Trigonal Bi4Sb2S3 from first principles

This crystal was modelled from Bi4As2S3 (P-3m1) by replacing As by Sb.

Structure relaxed by HSE06+D3 in the program VASP. Relaxed separately: r2SCAN+D3(BJ) (our DFT code) and the machine-learned potential PET-MAD-S 1.6+D3(BJ).

Computing times, on virtual CPUs of a shared AMD EPYC server
Method | k-points | One run
HSE06+D3 (VASP) | 3×3×1 | not given
r2SCAN+D3(BJ) (our DFT code) | 7×7×2 | 33 s on 1 CPU
TM (VASP) | 7×7×2 | not given
r2SCAN+rVV10 (VASP) | 7×7×2 | not given
sX-LDA (VASP) | 4×4×1 | not given
PET-MAD-S 1.6+D3(BJ) | n/a | under 1 s on 1 CPU
One run is the wall time to compute the 9-atom cell from scratch, at fixed geometry with those k-points, plus any analysis of its bands, orbitals and charges, which differs between methods. Semilocal runs correct the energies, forces and stresses of HSE06+D3 (VASP) and sX-LDA (VASP) for a coarse k-mesh, and a single run's time leaves them out.

Spin-orbit coupling is left out of the properties listed below, though the crystal holds Bi and Sb. The formation energy's elemental references include the S8 molecule. HSE06+D3 (VASP): In tests on layered crystals, this functional mostly had a layer's own lattice within 1%, but put the layers 2 to 3% too far apart. The HSE06+D3 k-mesh is coarse, which can put its gap about 0.1 eV off.

data_Bi4Sb2S3
_symmetry_space_group_name_H-M 'P-3m1'
_symmetry_Int_Tables_number 164
_cell_length_a 4.208
_cell_length_b 4.208
_cell_length_c 16.726
_cell_angle_alpha 90
_cell_angle_beta 90
_cell_angle_gamma 120
loop_
_atom_site_label
_atom_site_fract_x
_atom_site_fract_y
_atom_site_fract_z
S1 0 0 0
S2 0.3333 0.6667 0.4153
Sb1 0.6667 0.3333 0.2105
Bi1 0 0 0.3399
Bi2 0.3333 0.6667 0.1056

Property | HSE06+D3 | r2SCAN+D3(BJ) | PET-MAD-S 1.6+D3(BJ)
Band gap (eV) | 0.75 | 0.59 | n/a
Formation energy (eV/atom) | n/a | −0.188 | −0.173
Volume per atom (Å³) | 28.50 | 28.37 | 28.04
Bulk modulus (GPa) | n/a | n/a | 49
Harmonic-mean electron mass (m_e) | n/a | 0.113 | n/a

In HSE06+D3 the gap is indirect. Local-orbital LDA in the program CP2K disagrees on the band gap, giving 0.30 eV. rVV10 in our DFT code disagrees on the band gap, giving 0.34 eV.

At 0 K, HSE06+D3 finds it unstable, with imaginary vibration at the zone centre (down to 56i cm⁻¹), though LDA in the program VASP finds no imaginary vibration at the zone centre.